Relaxed structures: LuPO4

One point defect at a time was put into LuPO4: O vacancy; Lu vacancy; P-on-Lu antisite. The perfect cell has 36 atoms. Its lattice was held, and the atoms relaxed.

A neutral O vacancy in LuPO4 (I41/amd), 36-atom cell, relaxed in PBEsol (VASP):
35
Lattice="-6.7961 0 0 0 -6.7961 0 -3.3981 -3.3981 8.9275" pbc="T T T"
O -4.608 -6.763 0.524
O -2.188 -6.763 0.524
O -4.604 -3.399 0.971
O -2.192 -3.399 0.971
P -3.398 -6.784 1.494
Lu -6.796 -3.29 1.5
O -6.796 -1.153 1.979
O -3.398 -1.206 2.445
O -3.398 -5.585 2.468
P -6.796 -6.631 2.911
Lu -3.398 -3.402 2.973
O -7.993 -3.441 3.471
O -5.599 -3.441 3.471
O -8.003 -6.795 3.951
O -5.589 -6.795 3.951
Lu -3.398 -6.807 4.465
P -6.796 -3.426 4.459
O -3.398 -4.618 4.993
O -3.398 -2.212 4.97
O -6.796 -4.615 5.443
O -6.796 -2.218 5.42
Lu -6.796 -6.816 5.908
P -3.398 -3.408 5.952
O -8.989 -6.85 6.498
O -4.603 -6.85 6.498
O -8.992 -3.399 6.929
O -4.6 -3.399 6.929
Lu -6.796 -3.395 7.438
P -3.398 -6.835 7.462
O -6.796 -8.002 7.953
O -6.796 -5.585 7.958
O -3.398 -5.598 8.404
O -3.398 -8.006 8.493
P -6.796 -6.795 8.92
Lu -3.398 -3.423 8.921
